Relaxed structures: Hf3TiN4

In Hf3TiN4, one Ti atom in 4 was replaced by V or Zr. All runs used one cell of 32 atoms, in which the atoms and the lattice relaxed.

V substituting for Ti in Hf3TiN4 (Pm-3m), 1 in 4, spin-polarized, relaxed in PBE (Quantum ESPRESSO):
{"group": "Im-3m", "cell": {"a": 8.971}, "sites": [["Hf", "24h", 0, 0.2504, 0.2504], ["N", "8c", 0.25, 0.25, 0.25], ["N", "12d", 0, 0.25, 0.5], ["N", "12e", 0, 0, 0.2498], ["Ti", "6b", 0, 0, 0.5], ["V", "2a", 0, 0, 0]]}

Zr substituting for Ti in Hf3TiN4 (Pm-3m), 1 in 4, relaxed in PBE (Quantum ESPRESSO):
{"group": "Im-3m", "cell": {"a": 9.006}, "sites": [["Hf", "24h", 0, 0.2513, 0.2513], ["N", "8c", 0.25, 0.25, 0.25], ["N", "12d", 0, 0.25, 0.5], ["N", "12e", 0, 0, 0.256], ["Ti", "6b", 0, 0, 0.5], ["Zr", "2a", 0, 0, 0]]}
